Computed properties of CdSnSTe (P4/mmm)

CdSnSTe was derived from PbSnSTe (P4/mmm; itself made from PbSnSeTe by substitution) by replacing Pb by Cd.

Method
Structure relaxed by PBE in the program GPAW. Relaxed separately: the machine-learned potential SevenNet-l3i5, r2SCAN (our DFT code) and LDA (our DFT code).

Computing times, on virtual CPUs of a shared Intel Xeon (Granite Rapids) server
Method | k-points | One run
PBE (GPAW) | 8×8×6 | not given
LDA (our DFT code) | 8×8×6 | 14 s on 1 CPU
r2SCAN (our DFT code) | 8×8×6 | 51 s on 1 CPU
SevenNet-l3i5 | n/a | under 1 s on 1 CPU
One run is the wall time to compute the 4-atom cell from scratch, at fixed geometry with those k-points, plus any analysis of its bands, orbitals and charges, which differs between methods.

A machine-learned potential finds that this structure, once disturbed, distorts and gains at least 45 meV per atom. The density of states is a broadened average over interpolated bands, and can be 20% or more from the value at the Fermi level itself. The formation energy's elemental references include the S8 molecule. The Fermi velocity is from interpolated bands, which at times puts it 10 to 20% too low.

Structure
The crystal is tetragonal, P4/mmm (No. 123), with a = 4.173 Å, c = 6.148 Å. Its sites are S 1b (0, 0, 1/2); Sn 1d (1/2, 1/2, 1/2); Te 1c (1/2, 1/2, 0); Cd 1a (0, 0, 0).

Stability
At 0 K, SevenNet-l3i5 finds it unstable, with imaginary vibration at the zone centre (down to 107i cm⁻¹).

Properties
Formation energy (eV/atom): PBE gives −0.313, SevenNet-l3i5 gives −0.334, r2SCAN gives −0.381, LDA gives −0.355
Volume per atom (Å³): PBE gives 26.77, SevenNet-l3i5 gives 26.64, r2SCAN gives 26.36, LDA gives 24.71
Bulk modulus (GPa): SevenNet-l3i5 gives 53
Density of states at E_F (states/eV per atom): PBE gives 0.22, r2SCAN gives 0.18, LDA gives 0.23
Mean Fermi velocity (10⁵ m/s): PBE gives 6.7, r2SCAN gives 7.4, LDA gives 6.9

It has no band gap in PBE, and the states at the Fermi level are mainly Te p, Sn s and S p.